Magnetic moments of ScCd2VO6 (Cmc21)

The starting structure is that of Cd2BiVO6 (Cmc21), with Bi replaced by Sc.

VASP relaxed the atoms and the lattice in PBE+U, with PBE PAW potentials (O, Sc_sv, V_pv, Cd), a 520 eV cutoff, Gaussian smearing of 0.05 eV, U = 3.25 eV on V d and 3×3×4 k-points along the computed cell's own vectors. r2SCAN was run once at that geometry, with no U, from the same starting spins. The spins are collinear and spin–orbit coupling is left out, so no moment has an orbital part. An atom's moment is the part within a sphere round it, so the atoms' moments needn't add up to the cell's.

Computing times, on virtual CPUs of a shared Intel Xeon server
Method | k-points | Work | Runs | Total CPU time
PBE+U (VASP) | 3×3×4 | 1 cell of 20 atoms, relaxed | 3 | 29 min
r2SCAN (VASP) | 3×3×4 | 1 cell of 20 atoms, fixed geometry | 1 | 22 min
A total includes any relaxation, mostly from another method's geometry, and further runs for band edges, spin states, other properties or references, whose cells and meshes can differ.

The PBE+U formation energy is against the pure elements, each relaxed by the same method but with no U on V. It includes the fitted corrections of Wang et al. (2021) that the Materials Project uses: −0.687 eV for each O and −1.700 eV for each V. In a test on known compounds, such values lay typically 0.05 eV per atom from measured enthalpies, and over 0.18 in one case of ten. It doesn't show whether the crystal is stable against other compounds.

Property | Method and value
Net spin moment of the 20-atom cell | PBE+U gives 0.00 μB, r2SCAN gives 0.01 μB
Formation energy | PBE+U gives −2.369 eV/atom
Volume | PBE+U gives 13.66 Å³ per atom

In PBE+U the state given has no atom with a moment of 0.1 μB or more, and a gap at the computed k-points. Its spins started with sizes of 3 μB on V. The crystal was first relaxed from a start with parallel spins, and one other pattern of signs was then tried at that geometry. That ended with much the same moments as the first. An order that wasn't tried may lie lower. The relaxation kept the symmetry of the atoms and their starting spins. Any distortions of under 0.02 Å were then averaged out.

The crystal is orthorhombic, Cmc21 (No. 36), with a = 9.024 Å, b = 10.798 Å, c = 5.609 Å. These and the sites are of the conventional cell, and the computed one has 20 atoms.

Element | Site | Position | Spin moment in PBE+U (μB) | Spin moment in r2SCAN (μB)
O | 8b | 0.3439, 0.2836, 0.1155 | 0.00 | 0.00
O | 8b | 0.3555, 0.0089, 0.2587 | 0.00 | 0.00
O | 4a | 0, 0.2382, 0.1617 | 0.00 | 0.00
O | 4a | 0, 0.0119, 0.4241 | 0.00 | 0.00
Sc | 4a | 0, 0.4257, 0.0221 | 0.00 | 0.00
V | 4a | 0, 0.1715, 0.4589 | 0.00 | 0.00
Cd | 8b | 0.2912, 0.3882, 0.4874 | 0.00 | 0.00